CrW3 (Fm-3m)

CrW3 was modelled from Cr (Im-3m) by replacing 75% of the Cr by W in an ordered pattern.

Structure relaxed by PBEsol in the program VASP. Relaxed separately: the machine-learned potential PET-OMAD-S.

Computing times, on virtual CPUs of a shared server
Method | k-points | One run
PBEsol (VASP) | 13×13×13 | 48 s on 1 CPU
PET-OMAD-S | n/a | 1.4 s on 1 CPU
One run is the wall time to compute the 4-atom cell from scratch, at fixed geometry with those k-points, plus any analysis of its bands, orbitals and charges, which differs between methods.

The properties listed below are for a state with no moment on Cr. The thermal expansion is from quasi-harmonic theory to first order, for the perfect crystal. Against 85 measured crystals, PBEsol's mean coefficient was typically 8% off in insulators and 12% in metals, mostly too low, and one time in ten a quarter off or more. The phonons were computed in supercells, with k-meshes of their own and a smearing of 0.3 eV. The learned potential's expansion is only a rough guide: typically 10% off PBEsol's, and at times a third or more. A metal's electrons add a small part, which the learned potential leaves out. The heat capacity is that of harmonic phonons and any free electrons at the static lattice, with the work of expansion. Against 97 measured crystals, PBEsol's heat capacity was typically 1.5% off, and one time in ten 5% or more.

Property | PBEsol | PET-OMAD-S
Formation energy (eV/atom) | 0.061 | n/a
Volume per atom (Å³) | 14.68 | 14.70
Mean linear thermal expansion coefficient at 300 K (10⁻⁶/K) | 4.98 | 5.52
Heat capacity at constant pressure at 300 K (J/(K·mol of atoms)) | 23.9 | 23.7

It has no band gap in PBEsol, and the states at the Fermi level are mainly Cr d and W d.

At 0 K, PBEsol finds no imaginary vibration at the zone centre. In PBEsol it is unstable against its elements.

Cubic, Fm-3m (No. 225), with a = 6.170 Å
W 8c (1/4, 1/4, 1/4), 4a (0, 0, 0)
Cr 4b (0, 0, 1/2)